Relaxed structures: Pt3In3Sn2

Biaxial strain was applied to Pt3In3Sn2 in the (100) plane. Positive strain is tensile. Indices refer to the conventional cell of the ordered crystal (Pmm2). The atoms and the rest of the lattice relaxed, so that the only stress is the imposed one.

Pt3In3Sn2 (Pmm2), relaxed in PBE (GPAW) (doubtful: the k-mesh, or the interpolation on it, may be too coarse):
{"group": "Pmm2", "cell": {"a": 3.026, "b": 8.622, "c": 7.089}, "sites": [["In", "1c", 0.5, 0, 0.7409], ["In", "2h", 0.5, 0.2834, 0.1432], ["Pt", "1b", 0, 0.5, 0.3418], ["Pt", "2g", 0, 0.2631, 0.8123], ["Sn", "1a", 0, 0, 0.3416], ["Sn", "1d", 0.5, 0.5, 0.6648]]}

Pt3In3Sn2 (Pmm2), -1% biaxial strain in the (100) plane, relaxed in PBE (GPAW) (doubtful: the k-mesh, or the interpolation on it, may be too coarse):
{"group": "Pmm2", "cell": {"a": 3.063, "b": 8.538, "c": 7.018}, "sites": [["In", "1c", 0.5, 0, 0.7438], ["In", "2h", 0.5, 0.2836, 0.1423], ["Pt", "1b", 0, 0.5, 0.341], ["Pt", "2g", 0, 0.2632, 0.8117], ["Sn", "1a", 0, 0, 0.3431], ["Sn", "1d", 0.5, 0.5, 0.6639]]}

Pt3In3Sn2 (Pmm2), -0.5% biaxial strain in the (100) plane, relaxed in PBE (GPAW) (doubtful: the k-mesh, or the interpolation on it, may be too coarse):
{"group": "Pmm2", "cell": {"a": 3.042, "b": 8.582, "c": 7.053}, "sites": [["In", "1c", 0.5, 0, 0.742], ["In", "2h", 0.5, 0.2834, 0.1429], ["Pt", "1b", 0, 0.5, 0.3415], ["Pt", "2g", 0, 0.2631, 0.812], ["Sn", "1a", 0, 0, 0.3422], ["Sn", "1d", 0.5, 0.5, 0.6645]]}

Pt3In3Sn2 (Pmm2), +0.5% biaxial strain in the (100) plane, relaxed in PBE (GPAW) (doubtful: the k-mesh, or the interpolation on it, may be too coarse):
{"group": "Pmm2", "cell": {"a": 3.012, "b": 8.668, "c": 7.124}, "sites": [["In", "1c", 0.5, 0, 0.7401], ["In", "2h", 0.5, 0.2835, 0.1433], ["Pt", "1b", 0, 0.5, 0.342], ["Pt", "2g", 0, 0.2631, 0.8126], ["Sn", "1a", 0, 0, 0.341], ["Sn", "1d", 0.5, 0.5, 0.665]]}

Pt3In3Sn2 (Pmm2), +1% biaxial strain in the (100) plane, relaxed in PBE (GPAW) (doubtful: the k-mesh, or the interpolation on it, may be too coarse):
{"group": "Pmm2", "cell": {"a": 3.001, "b": 8.711, "c": 7.16}, "sites": [["In", "1c", 0.5, 0, 0.7399], ["In", "2h", 0.5, 0.2839, 0.1432], ["Pt", "1b", 0, 0.5, 0.3422], ["Pt", "2g", 0, 0.2632, 0.8128], ["Sn", "1a", 0, 0, 0.3407], ["Sn", "1d", 0.5, 0.5, 0.6651]]}

Pt3In3Sn2 (Pmm2), +1% biaxial strain in the (100) plane, other dimensions held, relaxed in PBE (GPAW) (doubtful: the k-mesh, or the interpolation on it, may be too coarse):
{"group": "Pmm2", "cell": {"a": 3.025, "b": 8.711, "c": 7.16}, "sites": [["In", "1c", 0.5, 0, 0.7406], ["In", "2h", 0.5, 0.2848, 0.1428], ["Pt", "1b", 0, 0.5, 0.3424], ["Pt", "2g", 0, 0.2633, 0.8129], ["Sn", "1a", 0, 0, 0.3404], ["Sn", "1d", 0.5, 0.5, 0.6651]]}
